Computed properties of LiScSeS (P-6m2)

This crystal was modelled from LiAlS2 (P3m1; itself made from ZnTe by substitution) by replacing Al by Sc, then making a 1 + 1 superlattice of S and Se (0001) planes.

Method
Structure relaxed by PBEsol in the program GPAW. Also run on that structure: the hybrid HSE06 (VASP) and TPSS (VASP). Relaxed separately: the machine-learned potential PET-MAD-S 1.6.

Computing times, on virtual CPUs of a shared server
Method | k-points | One run
PBEsol (GPAW) | 8×8×6 | 57 s on 2 CPUs
TPSS (VASP) | 8×8×6 | not given
HSE06 (VASP) | 4×4×3 | not given
PET-MAD-S 1.6 | n/a | under 1 s on 1 CPU
One run is the wall time to compute the 4-atom cell from scratch, at fixed geometry with those k-points, plus any analysis of its bands, orbitals and charges, which differs between methods.

The formation energy's elemental references include the S8 molecule. In PBEsol, the conduction edge lies off the points of symmetry and was only roughly located, which at times puts the electron mass 10% or more off.

Structure
The crystal is hexagonal (P-6m2). Its primitive cell in fractional coordinates:
a, b, c = 4.382, 4.382, 5.219 Å; α, β, γ = 90°, 90°, 120°
Li 0.6667 0.3333 0.4375
Sc 0.3333 0.6667 0.9375
Se 0.3333 0.6667 0.4375
S 0.6667 0.3333 0.9375

Li has 2 S at 2.61 and 3 Se at 2.53 Å; Sc has 3 S at 2.53 and 2 Se at 2.61 Å.

Stability
At 0 K, PET-MAD-S 1.6 finds no imaginary vibration in a supercell of 32 atoms.

Properties
Property | Method and value
Band gap (eV) | PBEsol gives 0.79, HSE06 gives 1.76, TPSS gives 0.97
Formation energy (eV/atom) | PBEsol gives −1.536, PET-MAD-S 1.6 gives −1.763
Volume per atom (Å³) | PBEsol gives 21.70, PET-MAD-S 1.6 gives 22.16
Bulk modulus (GPa) | PET-MAD-S 1.6 gives 57
Harmonic-mean electron mass (m_e) | PBEsol gives 1.038
Harmonic-mean hole mass (m_e) | PBEsol gives 0.64

In PBEsol the gap is nearly direct; the valence edge is mainly Se p and S p; the conduction edge is mainly Sc d.